Relaxed structures: Sn4SbAs2

Films of Sn4SbAs2 with (101) faces were cut to different thicknesses. Each has the bulk's composition, and bare surfaces. Indices refer to the conventional cell of the ordered crystal (I-42m). The in-plane lattice was held at the bulk's, and all atoms relaxed.

Sn4SbAs2 (I-42m), relaxed in PBEsol:
{"group": "I-42m", "cell": {"a": 5.808, "c": 12.258}, "sites": [["As", "4d", 0, 0.5, 0.25], ["Sb", "2a", 0, 0, 0], ["Sn", "8i", 0.1866, 0.1866, 0.6128]]}

Sn4SbAs2 (I-42m), relaxed in r2SCAN+D3(BJ):
{"group": "I-42m", "cell": {"a": 5.812, "c": 12.344}, "sites": [["As", "4d", 0, 0.5, 0.25], ["Sb", "2a", 0, 0, 0], ["Sn", "8i", 0.1879, 0.1879, 0.6141]]}

The (101) surface of Sn4SbAs2 (I-42m), 5.2 Å film, relaxed in r2SCAN:
7
Lattice="5.8405 0 0 -2.9203 6.9173 0 0 0 17.4733" pbc="T T F"
Sn 3.75 2.751 6.988
As 2.979 5.425 7.063
Sn 1.949 0.287 8.072
Sb 0.165 2.536 8.737
Sn 1.949 4.786 9.401
As 0.059 6.565 10.41
Sn 3.75 2.322 10.485

The (101) surface of Sn4SbAs2 (I-42m), 5.2 Å film, relaxed in PBEsol:
7
Lattice="5.8076 0 0 -2.9038 6.7825 0 0 0 17.4733" pbc="T T F"
As 2.927 5.332 7.031
Sn 3.687 2.665 7.097
Sn 1.975 0.204 8.056
Sb 0.245 2.487 8.737
Sn 1.975 4.77 9.418
Sn 3.687 2.309 10.376
As 0.023 6.424 10.442

The (101) surface of Sn4SbAs2 (I-42m), 5.2 Å film, relaxed in r2SCAN+D3(BJ):
7
Lattice="5.8118 0 0 -2.9059 6.8232 0 0 0 17.4733" pbc="T T F"
Sn 3.842 2.774 6.751
As 2.909 5.364 7.113
Sn 1.929 0.346 8.003
Sb 0.076 2.502 8.737
Sn 1.929 4.658 9.47
As 0.003 6.464 10.36
Sn 3.842 2.23 10.723

The (101) surface of Sn4SbAs2 (I-42m), 10.5 Å film, relaxed in r2SCAN:
14
Lattice="5.8405 0 0 -2.9203 6.9173 0 0 0 22.7216" pbc="T T F"
Sn 4.071 3.499 6.647
As 2.938 5.983 6.984
Sn 1.805 1.084 7.681
Sb 0 3.015 8.93
Sn 1.828 5.301 9.29
As 2.836 0.147 9.977
Sn 4.043 2.145 11.367
Sn -1.797 5.464 11.355
As -0.085 0.545 12.744
Sn 1.828 2.309 13.431
Sb 0 4.595 13.791
Sn 1.805 6.526 15.041
As 2.938 1.627 15.738
Sn 4.071 4.11 16.075

The (101) surface of Sn4SbAs2 (I-42m), 10.5 Å film, relaxed in PBEsol:
14
Lattice="5.8076 0 0 -2.9038 6.7825 0 0 0 22.7216" pbc="T T F"
Sn 4 3.396 6.747
As 2.935 5.932 6.948
Sn 1.785 1.147 7.722
Sb -0.033 2.996 9.033
Sn 1.846 5.238 9.249
As 2.845 0.204 9.987
Sn -1.763 5.325 11.267
Sn 4.045 2.137 11.455
As -0.059 0.474 12.735
Sn 1.846 2.223 13.473
Sb -0.033 4.465 13.689
Sn 1.785 6.314 15
As 2.935 1.53 15.773
Sn 4 4.065 15.974

The (101) surface of Sn4SbAs2 (I-42m), 10.5 Å film, relaxed in r2SCAN+D3(BJ):
14
Lattice="5.8118 0 0 -2.9059 6.8232 0 0 0 22.7216" pbc="T T F"
Sn 4.099 3.442 6.604
As 2.898 5.885 6.977
Sn 1.801 1.044 7.669
Sb -0.003 2.948 8.931
Sn 1.822 5.211 9.299
As 2.811 0.135 9.981
Sn 4.008 2.136 11.366
Sn -1.804 5.37 11.356
As -0.095 0.548 12.741
Sn 1.822 2.294 13.423
Sb -0.003 4.558 13.791
Sn 1.801 6.462 15.053
As 2.898 1.621 15.744
Sn -1.713 4.064 16.118

The (101) surface of Sn4SbAs2 (I-42m), 15.7 Å film, relaxed in r2SCAN:
21
Lattice="5.8405 0 0 -2.9203 6.9173 0 0 0 27.9698" pbc="T T F"
Sn 4.039 3.427 6.552
As 2.924 5.88 7.043
Sn 1.851 0.947 7.667
Sb 0.037 2.953 8.789
Sn 1.882 5.192 9.378
As 2.92 0.1 9.99
Sn 4.074 2.313 11.09
Sn -1.808 5.702 11.52
As -0.018 0.993 12.666
Sn 1.716 3.035 13.026
Sb -0.19 5.073 13.985
Sn 4.636 0.194 14.944
As 2.902 2.236 15.304
Sn -1.808 4.443 16.45
Sn 1.154 0.916 16.88
As 0 3.129 17.98
Sn 1.882 4.954 18.592
Sb 2.957 0.276 19.181
Sn 4.771 2.282 20.303
As 2.924 4.266 20.927
Sn -1.802 6.719 21.418

The (101) surface of Sn4SbAs2 (I-42m), 15.7 Å film, relaxed in PBEsol:
21
Lattice="5.8076 0 0 -2.9038 6.7825 0 0 0 27.9698" pbc="T T F"
Sn 3.908 3.096 6.644
As 2.873 5.602 7.11
Sn 1.844 0.738 7.774
Sb -0.002 2.719 8.829
Sn 1.913 4.865 9.466
As 0.023 6.69 10.076
Sn 4.04 2.153 11.101
Sn -1.819 5.462 11.617
As 0.026 0.943 12.701
Sn 1.773 2.991 12.971
Sb -0.118 4.974 13.985
Sn 4.677 0.174 14.999
As 2.93 2.222 15.269
Sn -1.819 4.486 16.353
Sn 1.136 1.013 16.869
As 0.023 3.258 17.893
Sn 1.913 5.083 18.504
Sb 2.902 0.447 19.14
Sn 4.748 2.428 20.196
As 2.873 4.346 20.86
Sn 1.004 0.07 21.326

The (101) surface of Sn4SbAs2 (I-42m), 15.7 Å film, relaxed in r2SCAN+D3(BJ):
21
Lattice="5.8118 0 0 -2.9059 6.8232 0 0 0 27.9698" pbc="T T F"
Sn 4.053 3.364 6.535
As 2.883 5.781 7.056
Sn 1.842 0.902 7.677
Sb 0.028 2.885 8.81
Sn 1.875 5.092 9.404
As 2.898 0.074 10.008
Sn 4.05 2.277 11.106
Sn -1.805 5.58 11.532
As -0.015 0.967 12.672
Sn 1.718 2.998 13.018
Sb -0.183 5.004 13.985
Sn 4.624 0.187 14.952
As 2.891 2.218 15.298
Sn -1.805 4.427 16.438
Sn 1.144 0.907 16.863
As -0.008 3.11 17.962
Sn 1.875 4.916 18.566
Sb 2.934 0.299 19.16
Sn 4.748 2.283 20.293
As 2.883 4.227 20.914
Sn -1.759 6.643 21.435
